Relaxed structures: MoF5

In MoF5, a fraction x of the Mo atoms was replaced by W. Every composition used one cell of 12 atoms with 2 of these sites, and the atoms and the lattice relaxed.

MoF5 (C2/c), spin-polarized, relaxed in BEEF-vdW (VASP):
{"group": "C2/c", "cell": {"a": 9.778, "b": 5.262, "c": 7.743, "beta": 113.59}, "sites": [["F", "4e", 0, 0.1157, 0.75], ["F", "8f", 0.0898, 0.3034, 0.4718], ["F", "8f", 0.1869, 0.147, 0.1278], ["Mo", "4a", 0, 0, 0]]}

MoF5 (C2/c), spin-polarized, relaxed in LDA (SIESTA):
{"group": "C2/c", "cell": {"a": 9.136, "b": 4.705, "c": 7.397, "beta": 114.41}, "sites": [["F", "4e", 0, 0.1463, 0.75], ["F", "8f", 0.0951, 0.3243, 0.4572], ["F", "8f", 0.1997, 0.1568, 0.1421], ["Mo", "4a", 0, 0, 0]]}

MoWF10 (P-1), spin-polarized, relaxed in rVV10 (our DFT code):
{"group": "P-1", "cell": {"a": 4.997, "b": 5.347, "c": 7.547, "alpha": 70.64, "beta": 71.55, "gamma": 62.97}, "sites": [["F", "2i", 0.0459, 0.7483, 0.8568], ["F", "2i", 0.1313, 0.2594, 0.7433], ["F", "2i", 0.2246, 0.7181, 0.4672], ["F", "2i", 0.3413, 0.2438, 0.3682], ["F", "2i", 0.4041, 0.7765, 0.0421], ["Mo", "1a", 0, 0, 0], ["W", "1g", 0, 0.5, 0.5]]}

MoWF10 (P-1), spin-polarized, relaxed in BEEF-vdW (VASP):
{"group": "P-1", "cell": {"a": 5.271, "b": 5.535, "c": 7.75, "alpha": 69.41, "beta": 70.96, "gamma": 62.17}, "sites": [["F", "2i", 0.0455, 0.755, 0.8634], ["F", "2i", 0.1132, 0.2615, 0.7434], ["F", "2i", 0.2166, 0.7046, 0.4729], ["F", "2i", 0.3294, 0.2466, 0.3753], ["F", "2i", 0.391, 0.79, 0.0324], ["Mo", "1a", 0, 0, 0], ["W", "1g", 0, 0.5, 0.5]]}

MoWF10 (P-1), spin-polarized, relaxed in LDA (SIESTA):
{"group": "P-1", "cell": {"a": 4.707, "b": 5.123, "c": 7.283, "alpha": 71.12, "beta": 71.49, "gamma": 63.39}, "sites": [["F", "2i", 0.046, 0.7429, 0.8528], ["F", "2i", 0.1449, 0.2561, 0.744], ["F", "2i", 0.2321, 0.7305, 0.4606], ["F", "2i", 0.3543, 0.2409, 0.3604], ["F", "2i", 0.416, 0.7655, 0.0481], ["Mo", "1a", 0, 0, 0], ["W", "1g", 0, 0.5, 0.5]]}

WF5 (C2/c), relaxed in r2SCAN+rVV10 (our DFT code):
{"group": "C2/c", "cell": {"a": 9.356, "b": 4.925, "c": 7.544, "beta": 114.6}, "sites": [["F", "4e", 0, 0.1225, 0.75], ["F", "8f", 0.092, 0.3173, 0.4639], ["F", "8f", 0.1974, 0.1523, 0.1373], ["W", "4a", 0, 0, 0]]}

WF5 (C2/c), relaxed in rVV10 (our DFT code):
{"group": "C2/c", "cell": {"a": 9.469, "b": 5.06, "c": 7.69, "beta": 114.72}, "sites": [["F", "4e", 0, 0.117, 0.75], ["F", "8f", 0.0922, 0.3159, 0.4683], ["F", "8f", 0.1983, 0.1503, 0.1355], ["W", "4a", 0, 0, 0]]}
